Relaxed structures: RhNiAl2

In RhNiAl2, every Ni atom was replaced by Cu, Ir or Pt. Each began in the structure of RhNiAl2, and the atoms and the lattice relaxed within its symmetry.

RhIrAl2 (P4/mmm), relaxed in PBEsol (VASP):
{"group": "P4/mmm", "cell": {"a": 2.981, "c": 5.967}, "sites": [["Al", "2g", 0, 0, 0.247], ["Ir", "1d", 0.5, 0.5, 0.5], ["Rh", "1c", 0.5, 0.5, 0]]}

RhIrAl2 (P4/mmm), held on the lattice of RhNiAl2, relaxed in PBEsol (VASP):
{"group": "P4/mmm", "cell": {"a": 2.931, "c": 5.813}, "sites": [["Al", "2g", 0, 0, 0.2463], ["Ir", "1d", 0.5, 0.5, 0.5], ["Rh", "1c", 0.5, 0.5, 0]]}

RhIrAl2 (P4/mmm), held on the lattice of RhNiAl2, relaxed in PBE (Quantum ESPRESSO):
{"group": "P4/mmm", "cell": {"a": 2.965, "c": 5.858}, "sites": [["Al", "2g", 0, 0, 0.2465], ["Ir", "1d", 0.5, 0.5, 0.5], ["Rh", "1c", 0.5, 0.5, 0]]}
